NaCuIn2Se2Te2 (C2)

This crystal was built from AgCuIn2Se2Te2 (C2) by replacing Ag by Na.

Method
The geometry is from r2SCAN (VASP, 500 eV cutoff) under symmetry constraints. Single-point runs followed with the hybrid HSE06 (VASP). Values from PBEsol (Quantum ESPRESSO) follow a separate relaxation.

Computing times, on virtual CPUs of a shared Intel Xeon server
Method | k-points | One run
r2SCAN (VASP) | 5×5×6 | not given
r2SCAN (GPAW) | 5×5×6 | 4.7 min on 8 CPUs
PBEsol (Quantum ESPRESSO) | 5×5×6 | not given
HSE06 (VASP) | 3×3×4 | not given
One run is the wall time to compute the 8-atom cell from scratch, at fixed geometry with those k-points, plus any analysis of its bands, orbitals and charges, which differs between methods.

Spin-orbit coupling is left out of the properties listed below, though the crystal holds Te.

Structure
The crystal is monoclinic, C2 (No. 5), with a = 8.693 Å, b = 12.270 Å, c = 6.195 Å, β = 132.7°. Its sites are Cu 2b (0, 0.2243, 1/2); Se 4c (0.262, 0.1208, 0.542); Na 2a (0, 0.0193, 0); In 2a (0, 0.4911, 0), 2b (0, 0.7361, 1/2); Te 4c (0.267, 0.8498, 0.038). Na has 2 Se at 2.76 and 2 Te at 3.00 Å; In has 2 Se at 2.63 to 2.66 and 2 Te at 2.80 to 2.82 Å; Cu has 2 Se at 2.47 and 2 Te at 2.61 Å.

Properties
Property | Method and value
Band gap (eV) | r2SCAN gives 0.66, HSE06 gives 1.21, PBEsol gives 0.24
Formation energy (eV/atom) | r2SCAN gives −0.633, PBEsol gives −0.437
Volume per atom (Å³) | r2SCAN gives 30.34, PBEsol gives 29.68
Harmonic-mean electron mass (m_e) | r2SCAN gives 0.105
Harmonic-mean hole mass (m_e) | r2SCAN gives 0.28

In r2SCAN the gap is direct; the valence edge is mainly Cu d and Te p. mBJ in the program VASP has no result, as it failed a test of convergence.

Stability
At 0 K, the machine-learned potential PET-OMAD-S+D3(BJ) finds it unstable against strain.